Zn2CdHgTe2Se2 (C2)

This crystal was built from Mg2CdHgSe4 (I-42m) by replacing Mg by Zn, then replacing 50% of the Se by Te in an ordered pattern.

How was it computed?
VASP relaxed the cell in HSE06, with PBE PAW potentials (Zn, Se, Cd, Te_GW, Hg), a 450 eV cutoff, Gaussian smearing of 0.02 eV, 25% exact exchange screened at 0.2 1/Å, and energies, forces and stresses corrected to twice the k-points along each axis by r2SCAN's change. A copy was also relaxed with r2SCAN (VASP).

Computing times, on virtual CPUs of a shared Intel Xeon server
Method | k-points | One run
HSE06 (VASP) | 3×3×3 | 7.8 min on 16 CPUs
r2SCAN (VASP) | 6×6×6 | 3.9 min on 16 CPUs
OFR2 (VASP) | 6×6×6 | 4.5 min on 6 CPUs
Hartree-Fock (VASP) | 3×3×3 | 8.7 min on 16 CPUs
One run is the wall time to compute the 8-atom cell from scratch, at fixed geometry with those k-points, plus any analysis of its bands, orbitals and charges, which differs between methods. Semilocal runs correct the energies, forces and stresses of HSE06 (VASP) and Hartree-Fock (VASP) for a coarse k-mesh, and a single run's time leaves them out.

Spin-orbit coupling is left out of the properties listed below, though the crystal holds Hg and Te. The HSE06 k-mesh is coarse, which can put its gap about 0.05 eV off.

Where are the atoms?
The crystal is monoclinic (C2). Its primitive cell in POSCAR format:
Zn2CdHgTe2Se2
1.0
-3.0655 3.053 6.19
3.0572 -3.053 6.1859
3.0655 3.053 -6.19
Zn Se Te Cd Hg
2 2 2 1 1
Direct
0.2537 0.7246 0.4781
0.7535 0.2754 0.5291
0.1159 0.6149 0.0031
0.3881 0.3851 0.501
0.6144 0.1171 0.0032
0.8861 0.8829 0.4973
0.4766 0.5 0.9766
0.0116 0 0.0116

What does the calculation predict?
Property | HSE06 | r2SCAN
Band gap (eV) | 1.30 | 0.86
Formation energy (eV/atom) | −0.589 | −0.549
Volume per atom (Å³) | 28.92 | 28.71

In HSE06 the gap is direct; the valence edge is mainly Te p and Se p. Hartree-Fock typically makes a semiconductor's gap 5.9 eV too wide. Hartree-Fock in the program VASP disagrees on the band gap, giving 7.20 eV. PBEsol in the program VASP disagrees on the band gap, giving 0.38 eV.

What is known of its stability?
At 0 K, the machine-learned potential SevenNet-0+D3(BJ) finds no imaginary vibration in a supercell of 64 atoms. Its HSE06 energy of mixing from Zn2CdHgSe4 and Zn2CdHgTe4 in the I-42m structure is +9 meV/atom.